Computed properties of NbZr3O8 (Pmm2)

NbZr3O8 was modelled from HfZr3O8 (Pmm2; itself made from ZrO2 by substitution) by replacing Hf by Nb.

How was it computed?
The DFT code relaxed the cell in PBE, with the DFT code's soft PAW datasets, plane waves to 420 eV, Gaussian smearing of 0.1 eV. A copy was also relaxed with the machine-learned potential SevenNet-l3i5.

Computing times, on virtual CPUs of a shared Intel Xeon (Granite Rapids) server
Method | k-points | One run
PBE | 9×5×6 | 2 min on 1 CPU
r2SCAN+D3(BJ) | 9×5×6 | 5 min on 1 CPU
SevenNet-l3i5 | n/a | under 1 s on 1 CPU
One run is the wall time to compute the 12-atom cell from scratch, at fixed geometry with those k-points, plus any analysis of its bands, orbitals and charges, which differs between methods.

The density of states is a broadened average over interpolated bands, and can be 20% or more from the value at the Fermi level itself. The orbitals' densities at the program's own Fermi level add up to more than the PBE density of states. Two such values in three are over 10% too low, and some by half.

Where are the atoms?
The crystal is orthorhombic (Pmm2). Its primitive cell in fractional coordinates:
a, b, c = 3.609, 7.214, 5.245 Å; α, β, γ = 90°, 90°, 90°
O 0 0 0.3004
O 0 0 0.7998
O 0.5 0.7454 0.6904
O 0.5 0.7496 0.1948
O 0 0.5 0.3243
O 0 0.5 0.8117
O 0.5 0.2546 0.6904
O 0.5 0.2504 0.1948
Zr 0 0.7507 0.9988
Zr 0.5 0 0.4959
Zr 0 0.2493 0.9988
Nb 0.5 0.5 0.4998

What is known of its stability?
At 0 K, PBE finds it unstable, with imaginary vibration at the zone centre (down to 57i cm⁻¹).

What does the calculation predict?
Property | PBE | SevenNet-l3i5
Formation energy (eV/atom) | −3.097 | −3.025
Volume per atom (Å³) | 11.38 | 11.61
Bulk modulus (GPa) | n/a | 153
Density of states within 0.4 eV of E_F (states/eV per atom) | 0.30 | n/a
Highest phonon at Γ (cm⁻¹) | 671 | 639

It has no band gap in PBE, and the states at the Fermi level are mainly Nb d.